Relaxed structures: Ga5As2Sb3

A uniaxial stress strained Ga5As2Sb3 along [110]. Positive strain is tensile. Indices refer to the conventional cell of the ordered crystal (I-4m2). On the cubic axes of the simpler crystal in which As and Sb aren't told apart, [110] is of the type <100>. The atoms and the rest of the lattice relaxed, so that the only stress is the imposed one.

Ga5As2Sb3 (I-4m2), relaxed in HSE06 (VASP):
{"group": "I-4m2", "cell": {"a": 4.216, "c": 29.693}, "sites": [["As", "4f", 0, 0.5, 0.5458], ["Ga", "2b", 0, 0, 0.5], ["Ga", "4e", 0, 0, 0.0917], ["Ga", "4e", 0, 0, 0.3028], ["Sb", "2d", 0, 0.5, 0.75], ["Sb", "4f", 0, 0.5, 0.1445]]}

Ga5As2Sb3 (I-4m2), relaxed in PBEsol (VASP):
{"group": "I-4m2", "cell": {"a": 4.207, "c": 29.53}, "sites": [["As", "4f", 0, 0.5, 0.5457], ["Ga", "2b", 0, 0, 0.5], ["Ga", "4e", 0, 0, 0.0915], ["Ga", "4e", 0, 0, 0.3029], ["Sb", "2d", 0, 0.5, 0.75], ["Sb", "4f", 0, 0.5, 0.1444]]}

Ga5As2Sb3 (I-4m2), relaxed in GAM (VASP):
{"group": "I-4m2", "cell": {"a": 4.341, "c": 30.539}, "sites": [["As", "4f", 0, 0.5, 0.546], ["Ga", "2b", 0, 0, 0.5], ["Ga", "4e", 0, 0, 0.0921], ["Ga", "4e", 0, 0, 0.3027], ["Sb", "2d", 0, 0.5, 0.75], ["Sb", "4f", 0, 0.5, 0.1448]]}

Ga5As2Sb3 (I-4m2), +0.8% uniaxial strain along [110], relaxed in HSE06 (VASP):
{"group": "F222", "cell": {"a": 5.95, "b": 6.01, "c": 29.629}, "sites": [["As", "8h", 0.25, 0.25, 0.0457], ["Ga", "4b", 0, 0, 0.5], ["Ga", "8g", 0, 0, 0.0916], ["Ga", "8g", 0, 0, 0.3028], ["Sb", "4c", 0.25, 0.25, 0.25], ["Sb", "8h", 0.25, 0.25, 0.6445]]}

Ga5As2Sb3 (I-4m2), +0.8% uniaxial strain along [110], relaxed in PBEsol (VASP):
{"group": "F222", "cell": {"a": 5.935, "b": 5.998, "c": 29.457}, "sites": [["As", "8h", 0.25, 0.25, 0.0456], ["Ga", "4b", 0, 0, 0.5], ["Ga", "8g", 0, 0, 0.0914], ["Ga", "8g", 0, 0, 0.3029], ["Sb", "4c", 0.25, 0.25, 0.25], ["Sb", "8h", 0.25, 0.25, 0.6444]]}

Ga5As2Sb3 (I-4m2), +0.8% uniaxial strain along [110], relaxed in r2SCAN (VASP):
{"group": "F222", "cell": {"a": 5.947, "b": 6.009, "c": 29.564}, "sites": [["As", "8h", 0.25, 0.25, 0.5456], ["Ga", "4a", 0, 0, 0], ["Ga", "8g", 0, 0, 0.1972], ["Ga", "8g", 0, 0, 0.4085], ["Sb", "4d", 0.25, 0.25, 0.75], ["Sb", "8h", 0.25, 0.25, 0.1444]]}

Ga5As2Sb3 (I-4m2), +0.8% uniaxial strain along [110], relaxed in GAM (VASP):
{"group": "F222", "cell": {"a": 6.125, "b": 6.188, "c": 30.475}, "sites": [["As", "8h", 0.25, 0.25, 0.046], ["Ga", "4b", 0, 0, 0.5], ["Ga", "8g", 0, 0, 0.0921], ["Ga", "8g", 0, 0, 0.3027], ["Sb", "4c", 0.25, 0.25, 0.25], ["Sb", "8h", 0.25, 0.25, 0.6448]]}

Ga5As2Sb3 (I-4m2), +1.6% uniaxial strain along [110], relaxed in HSE06 (VASP):
{"group": "F222", "cell": {"a": 5.936, "b": 6.057, "c": 29.564}, "sites": [["As", "8h", 0.25, 0.25, 0.5457], ["Ga", "4a", 0, 0, 0], ["Ga", "8g", 0, 0, 0.1972], ["Ga", "8g", 0, 0, 0.4084], ["Sb", "4d", 0.25, 0.25, 0.75], ["Sb", "8h", 0.25, 0.25, 0.1445]]}

Ga5As2Sb3 (I-4m2), +1.6% uniaxial strain along [110], relaxed in PBEsol (VASP):
{"group": "F222", "cell": {"a": 5.922, "b": 6.045, "c": 29.383}, "sites": [["As", "8h", 0.25, 0.25, 0.0456], ["Ga", "4b", 0, 0, 0.5], ["Ga", "8g", 0, 0, 0.0914], ["Ga", "8g", 0, 0, 0.3029], ["Sb", "4c", 0.25, 0.25, 0.25], ["Sb", "8h", 0.25, 0.25, 0.6443]]}

Ga5As2Sb3 (I-4m2), +1.6% uniaxial strain along [110], relaxed in r2SCAN (VASP):
{"group": "F222", "cell": {"a": 5.934, "b": 6.056, "c": 29.493}, "sites": [["As", "8h", 0.25, 0.25, 0.5456], ["Ga", "4a", 0, 0, 0], ["Ga", "8g", 0, 0, 0.1971], ["Ga", "8g", 0, 0, 0.4085], ["Sb", "4d", 0.25, 0.25, 0.75], ["Sb", "8h", 0.25, 0.25, 0.1444]]}

Ga5As2Sb3 (I-4m2), +1.6% uniaxial strain along [110], relaxed in GAM (VASP):
{"group": "F222", "cell": {"a": 6.113, "b": 6.237, "c": 30.412}, "sites": [["As", "8h", 0.25, 0.25, 0.546], ["Ga", "4a", 0, 0, 0], ["Ga", "8g", 0, 0, 0.1973], ["Ga", "8g", 0, 0, 0.4079], ["Sb", "4d", 0.25, 0.25, 0.75], ["Sb", "8h", 0.25, 0.25, 0.1447]]}

Ga5As2Sb3 (I-4m2), +2.4% uniaxial strain along [110], relaxed in HSE06 (VASP):
{"group": "F222", "cell": {"a": 5.922, "b": 6.105, "c": 29.49}, "sites": [["As", "8h", 0.25, 0.25, 0.0457], ["Ga", "4b", 0, 0, 0.5], ["Ga", "8g", 0, 0, 0.0916], ["Ga", "8g", 0, 0, 0.3028], ["Sb", "4c", 0.25, 0.25, 0.25], ["Sb", "8h", 0.25, 0.25, 0.6444]]}

Ga5As2Sb3 (I-4m2), +2.4% uniaxial strain along [110], relaxed in PBEsol (VASP):
{"group": "F222", "cell": {"a": 5.909, "b": 6.093, "c": 29.309}, "sites": [["As", "8h", 0.25, 0.25, 0.0456], ["Ga", "4b", 0, 0, 0.5], ["Ga", "8g", 0, 0, 0.0914], ["Ga", "8g", 0, 0, 0.3029], ["Sb", "4c", 0.25, 0.25, 0.25], ["Sb", "8h", 0.25, 0.25, 0.6443]]}

Ga5As2Sb3 (I-4m2), +2.4% uniaxial strain along [110], relaxed in r2SCAN (VASP):
{"group": "F222", "cell": {"a": 5.922, "b": 6.104, "c": 29.424}, "sites": [["As", "8h", 0.25, 0.25, 0.0456], ["Ga", "4b", 0, 0, 0.5], ["Ga", "8g", 0, 0, 0.0915], ["Ga", "8g", 0, 0, 0.3029], ["Sb", "4c", 0.25, 0.25, 0.25], ["Sb", "8h", 0.25, 0.25, 0.6444]]}

Ga5As2Sb3 (I-4m2), +2.4% uniaxial strain along [110], relaxed in GAM (VASP):
{"group": "F222", "cell": {"a": 6.103, "b": 6.286, "c": 30.353}, "sites": [["As", "8h", 0.25, 0.25, 0.0459], ["Ga", "4b", 0, 0, 0.5], ["Ga", "8g", 0, 0, 0.0921], ["Ga", "8g", 0, 0, 0.3027], ["Sb", "4c", 0.25, 0.25, 0.25], ["Sb", "8h", 0.25, 0.25, 0.6447]]}

Ga5As2Sb3 (I-4m2), +2.4% uniaxial strain along [110], other dimensions held, relaxed in HSE06 (VASP):
{"group": "F222", "cell": {"a": 5.962, "b": 6.105, "c": 29.692}, "sites": [["As", "8h", 0.25, 0.25, 0.0458], ["Ga", "4b", 0, 0, 0.5], ["Ga", "8g", 0, 0, 0.0917], ["Ga", "8g", 0, 0, 0.3028], ["Sb", "4c", 0.25, 0.25, 0.25], ["Sb", "8h", 0.25, 0.25, 0.6445]]}

Ga5As2Sb3 (I-4m2), +2.4% uniaxial strain along [110], other dimensions held, relaxed in PBEsol (VASP):
{"group": "F222", "cell": {"a": 5.95, "b": 6.093, "c": 29.529}, "sites": [["As", "8h", 0.25, 0.25, 0.5456], ["Ga", "4a", 0, 0, 0], ["Ga", "8g", 0, 0, 0.1971], ["Ga", "8g", 0, 0, 0.4085], ["Sb", "4d", 0.25, 0.25, 0.75], ["Sb", "8h", 0.25, 0.25, 0.1444]]}

Ga5As2Sb3 (I-4m2), +2.4% uniaxial strain along [110], other dimensions held, relaxed in r2SCAN (VASP):
{"group": "F222", "cell": {"a": 5.961, "b": 6.104, "c": 29.635}, "sites": [["As", "8h", 0.25, 0.25, 0.0457], ["Ga", "4b", 0, 0, 0.5], ["Ga", "8g", 0, 0, 0.0916], ["Ga", "8g", 0, 0, 0.3028], ["Sb", "4c", 0.25, 0.25, 0.25], ["Sb", "8h", 0.25, 0.25, 0.6444]]}

Ga5As2Sb3 (I-4m2), +2.4% uniaxial strain along [110], other dimensions held, relaxed in GAM (VASP):
{"group": "F222", "cell": {"a": 6.139, "b": 6.286, "c": 30.538}, "sites": [["As", "8h", 0.25, 0.25, 0.546], ["Ga", "4a", 0, 0, 0], ["Ga", "8g", 0, 0, 0.1973], ["Ga", "8g", 0, 0, 0.4079], ["Sb", "4d", 0.25, 0.25, 0.75], ["Sb", "8h", 0.25, 0.25, 0.1448]]}
